Relaxed structures: SnGeSeTe

In SnGeSeTe, one Te atom in 7 was replaced by P, Sb or I. All runs used one cell of 28 atoms, in which the atoms and the lattice relaxed.

P substituting for Te in SnGeSeTe (R3m), 1 in 7, relaxed in PBEsol (GPAW):
{"group": "R3", "cell": {"a": 10.956, "c": 20.492}, "sites": [["Ge", "3a", 0, 0, 0.5681], ["Ge", "9b", 0.0412, 0.2074, 0.2446], ["Ge", "9b", 0.1422, 0.7169, 0.5686], ["P", "3a", 0, 0, 0.3144], ["Se", "3a", 0, 0, 0.8225], ["Se", "9b", 0.048, 0.2377, 0.49], ["Se", "9b", 0.1379, 0.7077, 0.8218], ["Sn", "3a", 0, 0, 0.0778], ["Sn", "9b", 0.0514, 0.2418, 0.7472], ["Sn", "9b", 0.1523, 0.7106, 0.0768], ["Te", "9b", 0.0489, 0.2398, 0.9779], ["Te", "9b", 0.1434, 0.7171, 0.3122]]}

Sb substituting for Te in SnGeSeTe (R3m), 1 in 7, relaxed in PBEsol (GPAW):
{"group": "R3", "cell": {"a": 11.02, "c": 20.656}, "sites": [["Ge", "3a", 0, 0, 0.2844], ["Ge", "9b", 0.0442, 0.2298, 0.9536], ["Ge", "9b", 0.1422, 0.7148, 0.2841], ["Sb", "3a", 0, 0, 0.0279], ["Se", "3a", 0, 0, 0.5364], ["Se", "9b", 0.0488, 0.2382, 0.2034], ["Se", "9b", 0.1429, 0.7137, 0.5368], ["Sn", "3a", 0, 0, 0.7953], ["Sn", "9b", 0.0492, 0.2397, 0.4617], ["Sn", "9b", 0.1474, 0.712, 0.7938], ["Te", "9b", 0.0473, 0.2377, 0.6923], ["Te", "9b", 0.143, 0.7147, 0.0262]]}

I substituting for Te in SnGeSeTe (R3m), 1 in 7, relaxed in PBEsol (GPAW):
{"group": "R3", "cell": {"a": 11.183, "c": 20.499}, "sites": [["Ge", "3a", 0, 0, 0.4299], ["Ge", "9b", 0.0436, 0.8074, 0.0962], ["Ge", "9b", 0.1272, 0.4083, 0.4343], ["I", "3a", 0, 0, 0.6883], ["Se", "3a", 0, 0, 0.176], ["Se", "9b", 0.049, 0.8101, 0.8431], ["Se", "9b", 0.1401, 0.4282, 0.177], ["Sn", "3a", 0, 0, 0.9173], ["Sn", "9b", 0.0516, 0.8032, 0.585], ["Sn", "9b", 0.145, 0.4311, 0.9185], ["Te", "9b", 0.0466, 0.8104, 0.3549], ["Te", "9b", 0.1424, 0.4299, 0.6872]]}
